Relaxed structures: Rb2CaMgSb2

In Rb2CaMgSb2, every Sb atom was replaced by As or Bi. Each began in the structure of Rb2CaMgSb2, and the atoms and the lattice relaxed within its symmetry.

Rb2CaMgSb2 (P-4m2), relaxed in SOGGA (VASP):
{"group": "P-4m2", "cell": {"a": 5.052, "c": 8.466}, "sites": [["Ca", "1a", 0, 0, 0], ["Mg", "1b", 0.5, 0.5, 0], ["Rb", "2g", 0, 0.5, 0.356], ["Sb", "2g", 0, 0.5, 0.8008]]}

Rb2CaMgSb2 (P-4m2), relaxed in AM05+SOC (VASP):
{"group": "P-4m2", "cell": {"a": 5.09, "c": 8.569}, "sites": [["Ca", "1a", 0, 0, 0], ["Mg", "1b", 0.5, 0.5, 0], ["Rb", "2g", 0, 0.5, 0.3544], ["Sb", "2g", 0, 0.5, 0.8034]]}

Rb2CaMgSb2 (P-4m2), relaxed in r2SCAN+D3(BJ) (our DFT code):
{"group": "P-4m2", "cell": {"a": 5.078, "c": 8.485}, "sites": [["Ca", "1a", 0, 0, 0], ["Mg", "1b", 0.5, 0.5, 0], ["Rb", "2g", 0, 0.5, 0.3591], ["Sb", "2g", 0, 0.5, 0.8023]]}

Rb2CaMgSb2 (P-4m2), relaxed in LDA (SIESTA):
{"group": "P-4m2", "cell": {"a": 4.986, "c": 8.363}, "sites": [["Ca", "1a", 0, 0, 0], ["Mg", "1b", 0.5, 0.5, 0], ["Rb", "2g", 0, 0.5, 0.3581], ["Sb", "2g", 0, 0.5, 0.7983]]}

Rb2CaMgAs2 (P-4m2), relaxed in SOGGA (VASP):
{"group": "P-4m2", "cell": {"a": 4.808, "c": 7.963}, "sites": [["As", "2g", 0, 0.5, 0.8098], ["Ca", "1a", 0, 0, 0], ["Mg", "1b", 0.5, 0.5, 0], ["Rb", "2g", 0, 0.5, 0.3623]]}

Rb2CaMgAs2 (P-4m2), relaxed in AM05+SOC (VASP):
{"group": "P-4m2", "cell": {"a": 4.84, "c": 8.066}, "sites": [["As", "2g", 0, 0.5, 0.8124], ["Ca", "1a", 0, 0, 0], ["Mg", "1b", 0.5, 0.5, 0], ["Rb", "2g", 0, 0.5, 0.3604]]}

Rb2CaMgBi2 (P-4m2), relaxed in SOGGA (VASP):
{"group": "P-4m2", "cell": {"a": 5.127, "c": 8.636}, "sites": [["Bi", "2g", 0, 0.5, 0.7967], ["Ca", "1a", 0, 0, 0], ["Mg", "1b", 0.5, 0.5, 0], ["Rb", "2g", 0, 0.5, 0.3536]]}

Rb2CaMgBi2 (P-4m2), relaxed in AM05+SOC (VASP):
{"group": "P-4m2", "cell": {"a": 5.177, "c": 8.792}, "sites": [["Bi", "2g", 0, 0.5, 0.7986], ["Ca", "1a", 0, 0, 0], ["Mg", "1b", 0.5, 0.5, 0], ["Rb", "2g", 0, 0.5, 0.3515]]}

Rb2CaMgBi2 (P-4m2), relaxed in LDA (SIESTA):
{"group": "P-4m2", "cell": {"a": 5.057, "c": 8.513}, "sites": [["Bi", "2g", 0, 0.5, 0.7939], ["Ca", "1a", 0, 0, 0], ["Mg", "1b", 0.5, 0.5, 0], ["Rb", "2g", 0, 0.5, 0.356]]}

Rb2CaMgAs2 (P-4m2), held on the lattice of Rb2CaMgSb2, relaxed in r2SCAN (our DFT code):
{"group": "P-4m2", "cell": {"a": 5.12, "c": 8.57}, "sites": [["As", "2g", 0, 0.5, 0.832], ["Ca", "1a", 0, 0, 0], ["Mg", "1b", 0.5, 0.5, 0], ["Rb", "2g", 0, 0.5, 0.3444]]}

Rb2CaMgAs2 (P-4m2), held on the lattice of Rb2CaMgSb2, relaxed in PBEsol (our DFT code):
{"group": "P-4m2", "cell": {"a": 5.061, "c": 8.477}, "sites": [["As", "2g", 0, 0.5, 0.829], ["Ca", "1a", 0, 0, 0], ["Mg", "1b", 0.5, 0.5, 0], ["Rb", "2g", 0, 0.5, 0.3443]]}

Rb2CaMgAs2 (P-4m2), held on the lattice of Rb2CaMgSb2, relaxed in SOGGA (VASP):
{"group": "P-4m2", "cell": {"a": 5.053, "c": 8.466}, "sites": [["As", "2g", 0, 0.5, 0.8285], ["Ca", "1a", 0, 0, 0], ["Mg", "1b", 0.5, 0.5, 0], ["Rb", "2g", 0, 0.5, 0.3435]]}

Rb2CaMgAs2 (P-4m2), held on the lattice of Rb2CaMgSb2, relaxed in AM05+SOC (VASP):
{"group": "P-4m2", "cell": {"a": 5.09, "c": 8.571}, "sites": [["As", "2g", 0, 0.5, 0.832], ["Ca", "1a", 0, 0, 0], ["Mg", "1b", 0.5, 0.5, 0], ["Rb", "2g", 0, 0.5, 0.3387]]}

Rb2CaMgAs2 (P-4m2), held on the lattice of Rb2CaMgSb2, relaxed in LDA (SIESTA):
{"group": "P-4m2", "cell": {"a": 4.986, "c": 8.363}, "sites": [["As", "2g", 0, 0.5, 0.824], ["Ca", "1a", 0, 0, 0], ["Mg", "1b", 0.5, 0.5, 0], ["Rb", "2g", 0, 0.5, 0.348]]}
